Magnetic moments of SmCo3Ga2 (P6/mmm)

The starting structure is Materials Project mp-1188151.

VASP relaxed the atoms and the lattice in PBE, with PBE PAW potentials (Co, Ga_d, Sm_3), a 520 eV cutoff, Gaussian smearing of 0.1 eV and 4×4×7 k-points along the computed cell's own vectors. The spins are collinear and spin–orbit coupling is left out, so no moment has an orbital part. An atom's moment is the part within a sphere round it, so the atoms' moments needn't add up to the cell's. In a test, such moments on V to Ni lay typically 0.2 to 0.4 μB from measured ordered moments. In a test, a search of spin orders like the one below ended with antiparallel spins for three in four known antiferromagnets, and with parallel ones for seven in eight ferromagnets.

Computing times, on virtual CPUs of a shared server
Method | k-points | Work | Runs | Total CPU time
PBE (VASP) | 4×4×7 | 1 cell of 18 atoms, relaxed | 4 | 2.8 h
A total includes any relaxation, mostly from another method's geometry, and further runs for band edges, spin states, other properties or references, whose cells and meshes can differ.

The 4f electrons of Sm are frozen in the core, as in Sm³⁺, so no computed moment includes theirs. By Hund's rules the free ion has 0.71 μB, from spin and orbit together, and a crystal's field can lower that. The PBE formation energy is against the pure elements, each relaxed by the same method, and has no fitted corrections. In a test on known compounds, such values lay typically 0.05 eV per atom from measured enthalpies, and over 0.18 in one case of ten. It doesn't show whether the crystal is stable against other compounds.

Property | Method and value
Net spin moment of the 18-atom cell, without the 4f electrons of Sm | PBE gives 2.82 μB
Formation energy | PBE gives −0.345 eV/atom
Volume | PBE gives 15.16 Å³ per atom

In PBE the state given has parallel spins, and no gap or one of under 0.1 eV. Its spins started with sizes of 2.5 μB on Co. The crystal was first relaxed from a start with parallel spins, and one other pattern of signs was then tried at that geometry. The first state is the one given. The other had antiparallel spins that don't cancel, with a net moment of 0.95 μB for this cell, and lay 1 meV per atom of Co above it. So small a difference leaves the true order open. The relaxation kept the symmetry of the atoms and their starting spins. Any distortions of under 0.02 Å were then averaged out. The crystal started in the space group Cmmm and ended in P6/mmm.

The crystal is hexagonal (P6/mmm). Its 18-atom cell in JSON:
{"lattice_angstrom": [[4.5292, -7.8448, 0.0], [4.5292, 7.8448, 0.0], [0.0, 0.0, 3.8409]], "species": ["Co", "Co", "Co", "Co", "Co", "Co", "Co", "Co", "Co", "Ga", "Ga", "Ga", "Ga", "Ga", "Ga", "Sm", "Sm", "Sm"], "fractional": [[0.0, 0.0, 0.0], [0.0, 0.5, 0.0], [0.5, 0.0, 0.0], [0.3179, 0.6821, 0.0], [0.3179, 0.1357, 0.0], [0.8643, 0.6821, 0.0], [0.6821, 0.3179, 0.0], [0.1357, 0.3179, 0.0], [0.6821, 0.8643, 0.0], [0.1829, 0.1829, 0.5], [0.8171, 0.5, 0.5], [0.5, 0.8171, 0.5], [0.8171, 0.8171, 0.5], [0.1829, 0.5, 0.5], [0.5, 0.1829, 0.5], [0.5, 0.5, 0.0], [0.1667, 0.8333, 0.5], [0.8333, 0.1667, 0.5]]}

Spin moments in μB, without the 4f electrons of Sm, in the same order of atoms:
PBE: 0.78 0.78 0.78 0.17 0.17 0.17 0.17 0.17 0.17 −0.02 −0.02 −0.02 −0.02 −0.02 −0.02 −0.06 −0.06 −0.06